Magnetic moments of Dy3Fe2Al6 (Pmmn)

The starting structure is that of Zr3Cr2Ga6 (Pmmn), with Zr replaced by Dy, Cr replaced by Fe, and Ga replaced by Al.

Method
VASP relaxed the atoms and the lattice in PBE, with PBE PAW potentials (Al, Fe_pv, Dy_3), a 520 eV cutoff, Gaussian smearing of 0.1 eV and 5×3×3 k-points along the computed cell's own vectors. The spins are collinear and spin–orbit coupling is left out, so no moment has an orbital part. An atom's moment is the part within a sphere round it, so the atoms' moments needn't add up to the cell's. In a test, such moments on V to Ni lay typically 0.2 to 0.4 μB from measured ordered moments. In a test, a search of spin orders like the one below ended with antiparallel spins for three in four known antiferromagnets, and with parallel ones for seven in eight ferromagnets.

Computing times, on virtual CPUs of a shared server
Method | k-points | Work | Runs | Total CPU time
PBE (VASP) | 5×3×3 | 1 cell of 22 atoms, relaxed | 4 | 91 min
A total includes any relaxation, mostly from another method's geometry, and further runs for band edges, spin states, other properties or references, whose cells and meshes can differ.

The 4f electrons of Dy are frozen in the core, as in Dy³⁺, so no computed moment includes theirs. By Hund's rules the free ion has 10 μB, from spin and orbit together, and a crystal's field can lower that. The PBE formation energy is against the pure elements, each relaxed by the same method, and has no fitted corrections. In a test on known compounds, such values lay typically 0.05 eV per atom from measured enthalpies, and over 0.18 in one case of ten. It doesn't show whether the crystal is stable against other compounds.

Structure
The crystal is orthorhombic (Pmmn). Its 22-atom cell in extended XYZ format, in Å:
22
Lattice="5.4218 0 0 0 9.2556 0 0 0 8.2679" pbc="T T T"
Al 2.711 1.561 2.16
Al 2.711 7.694 2.16
Al 0 3.066 6.108
Al 0 6.189 6.108
Al 2.711 4.628 5.211
Al 0 0 3.057
Al 0 4.628 3.797
Al 2.711 0 4.471
Al 1.408 4.628 7.741
Al 4.014 4.628 7.741
Al 1.303 0 0.527
Al 4.119 0 0.527
Fe 1.355 2.314 4.134
Fe 1.355 6.942 4.134
Fe 4.066 2.314 4.134
Fe 4.066 6.942 4.134
Dy 2.711 7.291 6.953
Dy 2.711 1.964 6.953
Dy 0 6.592 1.315
Dy 0 2.664 1.315
Dy 2.711 4.628 2.272
Dy 0 0 5.996

Spin moments in μB, without the 4f electrons of Dy, in the same order of atoms:
PBE: −0.02 −0.02 −0.02 −0.02 −0.03 −0.03 −0.03 −0.03 0.00 0.00 0.00 0.00 2.01 2.01 2.01 2.01 −0.06 −0.06 −0.06 −0.06 −0.13 −0.13

Results
Property | Method and value
Net spin moment of the 22-atom cell, without the 4f electrons of Dy | PBE gives 6.99 μB
Formation energy | PBE gives −0.334 eV/atom
Volume | PBE gives 18.86 Å³ per atom

In PBE the state given has parallel spins, and no gap or one of under 0.1 eV. Its spins started with sizes of 3 μB on Fe. The crystal was first relaxed from a start with parallel spins, and two other patterns of signs were then tried at that geometry. The first state is the one given. The nearest other had antiparallel spins that cancel, and lay 41 meV per atom of Fe above it. An order that wasn't tried may lie lower. The relaxation kept the symmetry of the atoms and their starting spins. Any distortions of under 0.02 Å were then averaged out.